Relaxed structures: Co2NiSi6

Biaxial strain was applied to Co2NiSi6 in the (001) plane. Positive strain is tensile. The atoms and the rest of the lattice relaxed, so that the only stress is the imposed one.

Co2NiSi6 (I4/mmm), -2% biaxial strain in the (001) plane, relaxed in PBEsol (VASP):
{"group": "I4/mmm", "cell": {"a": 3.691, "c": 16.392}, "sites": [["Co", "4e", 0, 0, 0.3339], ["Ni", "2a", 0, 0, 0], ["Si", "4d", 0, 0.5, 0.25], ["Si", "8g", 0, 0.5, 0.0855]]}

Co2NiSi6 (I4/mmm), -1% biaxial strain in the (001) plane, relaxed in PBEsol (VASP):
{"group": "I4/mmm", "cell": {"a": 3.728, "c": 16.176}, "sites": [["Co", "4e", 0, 0, 0.334], ["Ni", "2a", 0, 0, 0], ["Si", "4d", 0, 0.5, 0.25], ["Si", "8g", 0, 0.5, 0.0854]]}

Co2NiSi6 (I4/mmm), +1% biaxial strain in the (001) plane, relaxed in PBEsol (VASP):
{"group": "I4/mmm", "cell": {"a": 3.803, "c": 15.799}, "sites": [["Co", "4e", 0, 0, 0.3342], ["Ni", "2a", 0, 0, 0], ["Si", "4d", 0, 0.5, 0.25], ["Si", "8g", 0, 0.5, 0.0852]]}

Co2NiSi6 (I4/mmm), +2% biaxial strain in the (001) plane, relaxed in PBEsol (VASP):
{"group": "I4/mmm", "cell": {"a": 3.841, "c": 15.636}, "sites": [["Co", "4e", 0, 0, 0.3344], ["Ni", "2a", 0, 0, 0], ["Si", "4d", 0, 0.5, 0.25], ["Si", "8g", 0, 0.5, 0.0851]]}

Co2NiSi6 (I4/mmm), +2% biaxial strain in the (001) plane, other dimensions held, relaxed in PBEsol (VASP):
{"group": "I4/mmm", "cell": {"a": 3.841, "c": 15.982}, "sites": [["Co", "4e", 0, 0, 0.3342], ["Ni", "2a", 0, 0, 0], ["Si", "4d", 0, 0.5, 0.25], ["Si", "8g", 0, 0.5, 0.0853]]}
